Relaxed structures: RbFe2As2

In RbFe2As2, one Rb atom in 5 was replaced by K, Sr or Cs. All runs used one cell of 25 atoms, in which the atoms and the lattice relaxed.

Sr substituting for Rb in RbFe2As2 (I4/mmm), 1 in 5, spin-polarized, relaxed in PBEsol (VASP):
{"group": "I4/m", "cell": {"a": 8.351, "c": 13.806}, "sites": [["As", "4e", 0, 0, 0.3465], ["As", "16i", 0.1007, 0.2944, 0.1516], ["Fe", "4d", 0, 0.5, 0.25], ["Fe", "16i", 0.0997, 0.7979, 0.2507], ["Rb", "8h", 0.0911, 0.2987, 0.5], ["Sr", "2a", 0, 0, 0]]}
